Relaxed structures: PdPt2Te3Se3

In PdPt2Te3Se3, every Pt atom was replaced by Ti, Mo or Hf. Each began in the structure of PdPt2Te3Se3, and the atoms and the lattice relaxed within its symmetry.

PdPt2Te3Se3 (R3), relaxed in r2SCAN+rVV10:
{"group": "R3", "cell": {"a": 6.765, "c": 15.251}, "sites": [["Pd", "3a", 0, 0, 0.6671], ["Pt", "3a", 0, 0, 0.3332], ["Pt", "3a", 0, 0, 0.9993], ["Se", "9b", 0.0012, 0.665, 0.7495], ["Te", "9b", 0.0008, 0.334, 0.9084]]}

PdPt2Te3Se3 (R3), relaxed in rVV10:
{"group": "R3", "cell": {"a": 6.911, "c": 15.515}, "sites": [["Pd", "3a", 0, 0, 0.6671], ["Pt", "3a", 0, 0, 0.3332], ["Pt", "3a", 0, 0, 0.9992], ["Se", "9b", 0.0012, 0.665, 0.7498], ["Te", "9b", 0.0009, 0.334, 0.9081]]}

Ti2PdTe3Se3 (R3), relaxed in rVV10:
{"group": "R3", "cell": {"a": 6.418, "c": 19.308}, "sites": [["Pd", "3a", 0, 0, 0.339], ["Se", "9b", 0.0001, 0.6671, 0.9221], ["Te", "9b", 0.0009, 0.3388, 0.4242], ["Ti", "3a", 0, 0, 0.6576], ["Ti", "3a", 0, 0, 0.9911]]}

Mo2PdTe3Se3 (R3), spin-polarized, unstable to distortion according to a learned potential, relaxed in rVV10 (doubtful):
{"group": "R3", "cell": {"a": 6.492, "c": 18.278}, "sites": [["Mo", "3a", 0, 0, 0.6635], ["Mo", "3a", 0, 0, 0.993], ["Pd", "3a", 0, 0, 0.3355], ["Se", "9b", 0.0038, 0.6702, 0.9183], ["Te", "9b", 0.0024, 0.3357, 0.0933]]}

Hf2PdTe3Se3 (R3), relaxed in rVV10:
{"group": "R3", "cell": {"a": 6.609, "c": 19.732}, "sites": [["Hf", "3a", 0, 0, 0.0082], ["Hf", "3a", 0, 0, 0.3421], ["Pd", "3a", 0, 0, 0.6601], ["Se", "9b", 0.001, 0.6768, 0.7458], ["Te", "9b", 0.0065, 0.3382, 0.2417]]}

Ti2PdTe3Se3 (R3), held on the lattice of PdPt2Te3Se3, relaxed in r2SCAN+rVV10:
{"group": "R3", "cell": {"a": 6.765, "c": 15.252}, "sites": [["Pd", "3a", 0, 0, 0.6619], ["Se", "9b", 0.0053, 0.6775, 0.7486], ["Te", "9b", 0.0046, 0.3371, 0.9036], ["Ti", "3a", 0, 0, 0.0097], ["Ti", "3a", 0, 0, 0.3449]]}

Ti2PdTe3Se3 (R3), held on the lattice of PdPt2Te3Se3, relaxed in rVV10:
{"group": "R3", "cell": {"a": 6.911, "c": 15.516}, "sites": [["Pd", "3a", 0, 0, 0.6615], ["Se", "9b", 0.0039, 0.6625, 0.4146], ["Te", "9b", 0.006, 0.3361, 0.904], ["Ti", "3a", 0, 0, 0.0111], ["Ti", "3a", 0, 0, 0.3448]]}
